Relaxed structures: MnFe3Si4

In MnFe3Si4, every Si atom was replaced by Ga, Ge, Sn or Pb. Each began in the structure of MnFe3Si4, and the atoms and the lattice relaxed within its symmetry.

MnFe3Si4 (R3), spin-polarized, relaxed in PBEsol (VASP):
{"group": "R3", "cell": {"a": 6.248, "c": 7.663}, "sites": [["Fe", "9b", 0.0171, 0.7567, 0.4843], ["Mn", "3a", 0, 0, 0.0004], ["Si", "3a", 0, 0, 0.7039], ["Si", "9b", 0.1059, 0.3973, 0.9167]]}

MnFe3Ge4 (R3), held on the lattice of MnFe3Si4, spin-polarized, relaxed in PBEsol (VASP):
{"group": "R3", "cell": {"a": 6.248, "c": 7.663}, "sites": [["Fe", "9b", 0.0201, 0.7578, 0.4836], ["Ge", "3a", 0, 0, 0.7034], ["Ge", "9b", 0.1053, 0.3959, 0.9169], ["Mn", "3a", 0, 0, 0.0025]]}
